Relaxed structures: Be5Fe

A uniaxial stress strained Be5Fe along [001]. Positive strain is tensile. The atoms and the rest of the lattice relaxed, so that the only stress is the imposed one.

Be5Fe (F-43m), spin-polarized, relaxed in PBEsol (VASP):
{"group": "F-43m", "cell": {"a": 5.79}, "sites": [["Be", "4c", 0.25, 0.25, 0.25], ["Be", "16e", 0.1259, 0.1259, 0.6259], ["Fe", "4a", 0, 0, 0]]}

Be5Fe (F-43m), spin-polarized, relaxed in LDA (GPAW):
{"group": "F-43m", "cell": {"a": 5.73}, "sites": [["Be", "4c", 0.25, 0.25, 0.25], ["Be", "16e", 0.126, 0.126, 0.626], ["Fe", "4a", 0, 0, 0]]}

Be5Fe (F-43m), spin-polarized, relaxed in TM (VASP):
{"group": "F-43m", "cell": {"a": 5.788}, "sites": [["Be", "4c", 0.25, 0.25, 0.25], ["Be", "16e", 0.1258, 0.1258, 0.6258], ["Fe", "4a", 0, 0, 0]]}

Be5Fe (F-43m), spin-polarized, relaxed in r2SCAN (GPAW):
{"group": "F-43m", "cell": {"a": 5.864}, "sites": [["Be", "4d", 0.25, 0.25, 0.75], ["Be", "16e", 0.1258, 0.1258, 0.3742], ["Fe", "4a", 0, 0, 0]]}

Be5Fe (F-43m), -3% uniaxial strain along [001], spin-polarized, relaxed in PBEsol (VASP):
{"group": "I-4m2", "cell": {"a": 4.124, "c": 5.617}, "sites": [["Be", "2d", 0, 0.5, 0.75], ["Be", "8i", 0, 0.2532, 0.3755], ["Fe", "2a", 0, 0, 0]]}

Be5Fe (F-43m), -3% uniaxial strain along [001], spin-polarized, relaxed in LDA (GPAW):
{"group": "I-4m2", "cell": {"a": 4.083, "c": 5.558}, "sites": [["Be", "2c", 0, 0.5, 0.25], ["Be", "8i", 0, 0.2536, 0.6245], ["Fe", "2a", 0, 0, 0]]}

Be5Fe (F-43m), -3% uniaxial strain along [001], spin-polarized, relaxed in TM (VASP):
{"group": "I-4m2", "cell": {"a": 4.121, "c": 5.616}, "sites": [["Be", "2d", 0, 0.5, 0.75], ["Be", "8i", 0, 0.2533, 0.3758], ["Fe", "2a", 0, 0, 0]]}

Be5Fe (F-43m), -3% uniaxial strain along [001], spin-polarized, relaxed in r2SCAN (GPAW):
{"group": "I-4m2", "cell": {"a": 4.174, "c": 5.69}, "sites": [["Be", "2d", 0, 0.5, 0.75], ["Be", "8i", 0, 0.2536, 0.3763], ["Fe", "2a", 0, 0, 0]]}

Be5Fe (F-43m), -1.5% uniaxial strain along [001], spin-polarized, relaxed in PBEsol (VASP):
{"group": "I-4m2", "cell": {"a": 4.109, "c": 5.704}, "sites": [["Be", "2c", 0, 0.5, 0.25], ["Be", "8i", 0, 0.2525, 0.6253], ["Fe", "2a", 0, 0, 0]]}

Be5Fe (F-43m), -1.5% uniaxial strain along [001], spin-polarized, relaxed in LDA (GPAW):
{"group": "I-4m2", "cell": {"a": 4.066, "c": 5.644}, "sites": [["Be", "2d", 0, 0.5, 0.75], ["Be", "8i", 0, 0.2527, 0.3747], ["Fe", "2a", 0, 0, 0]]}

Be5Fe (F-43m), -1.5% uniaxial strain along [001], spin-polarized, relaxed in TM (VASP):
{"group": "I-4m2", "cell": {"a": 4.106, "c": 5.702}, "sites": [["Be", "2d", 0, 0.5, 0.75], ["Be", "8i", 0, 0.2525, 0.375], ["Fe", "2a", 0, 0, 0]]}

Be5Fe (F-43m), -1.5% uniaxial strain along [001], spin-polarized, relaxed in r2SCAN (GPAW):
{"group": "I-4m2", "cell": {"a": 4.166, "c": 5.778}, "sites": [["Be", "2d", 0, 0.5, 0.75], ["Be", "8i", 0, 0.253, 0.3757], ["Fe", "2a", 0, 0, 0]]}

Be5Fe (F-43m), +1.5% uniaxial strain along [001], spin-polarized, relaxed in PBEsol (VASP):
{"group": "I-4m2", "cell": {"a": 4.082, "c": 5.877}, "sites": [["Be", "2d", 0, 0.5, 0.75], ["Be", "8i", 0, 0.2514, 0.3735], ["Fe", "2a", 0, 0, 0]]}

Be5Fe (F-43m), +1.5% uniaxial strain along [001], spin-polarized, relaxed in LDA (GPAW):
{"group": "I-4m2", "cell": {"a": 4.039, "c": 5.816}, "sites": [["Be", "2d", 0, 0.5, 0.75], ["Be", "8i", 0, 0.2515, 0.3734], ["Fe", "2a", 0, 0, 0]]}

Be5Fe (F-43m), +1.5% uniaxial strain along [001], spin-polarized, relaxed in TM (VASP):
{"group": "I-4m2", "cell": {"a": 4.08, "c": 5.876}, "sites": [["Be", "2d", 0, 0.5, 0.75], ["Be", "8i", 0, 0.2508, 0.3732], ["Fe", "2a", 0, 0, 0]]}

Be5Fe (F-43m), +1.5% uniaxial strain along [001], spin-polarized, relaxed in r2SCAN (GPAW):
{"group": "I-4m2", "cell": {"a": 4.137, "c": 5.954}, "sites": [["Be", "2d", 0, 0.5, 0.75], ["Be", "8i", 0, 0.2509, 0.3735], ["Fe", "2a", 0, 0, 0]]}

Be5Fe (F-43m), +3% uniaxial strain along [001], spin-polarized, relaxed in PBEsol (VASP):
{"group": "I-4m2", "cell": {"a": 4.072, "c": 5.964}, "sites": [["Be", "2d", 0, 0.5, 0.75], ["Be", "8i", 0, 0.251, 0.3731], ["Fe", "2a", 0, 0, 0]]}

Be5Fe (F-43m), +3% uniaxial strain along [001], spin-polarized, relaxed in LDA (GPAW):
{"group": "I-4m2", "cell": {"a": 4.028, "c": 5.902}, "sites": [["Be", "2d", 0, 0.5, 0.75], ["Be", "8i", 0, 0.2511, 0.373], ["Fe", "2a", 0, 0, 0]]}

Be5Fe (F-43m), +3% uniaxial strain along [001], spin-polarized, relaxed in TM (VASP):
{"group": "I-4m2", "cell": {"a": 4.069, "c": 5.963}, "sites": [["Be", "2d", 0, 0.5, 0.75], ["Be", "8i", 0, 0.2503, 0.3726], ["Fe", "2a", 0, 0, 0]]}

Be5Fe (F-43m), +3% uniaxial strain along [001], other dimensions held, spin-polarized, relaxed in PBEsol (VASP):
{"group": "I-4m2", "cell": {"a": 4.094, "c": 5.964}, "sites": [["Be", "2d", 0, 0.5, 0.75], ["Be", "8i", 0, 0.2512, 0.3732], ["Fe", "2a", 0, 0, 0]]}

Be5Fe (F-43m), +3% uniaxial strain along [001], other dimensions held, spin-polarized, relaxed in LDA (GPAW):
{"group": "I-4m2", "cell": {"a": 4.052, "c": 5.902}, "sites": [["Be", "2d", 0, 0.5, 0.75], ["Be", "8i", 0, 0.2513, 0.3731], ["Fe", "2a", 0, 0, 0]]}

Be5Fe (F-43m), +3% uniaxial strain along [001], other dimensions held, spin-polarized, relaxed in TM (VASP):
{"group": "I-4m2", "cell": {"a": 4.094, "c": 5.963}, "sites": [["Be", "2d", 0, 0.5, 0.75], ["Be", "8i", 0, 0.2505, 0.3728], ["Fe", "2a", 0, 0, 0]]}
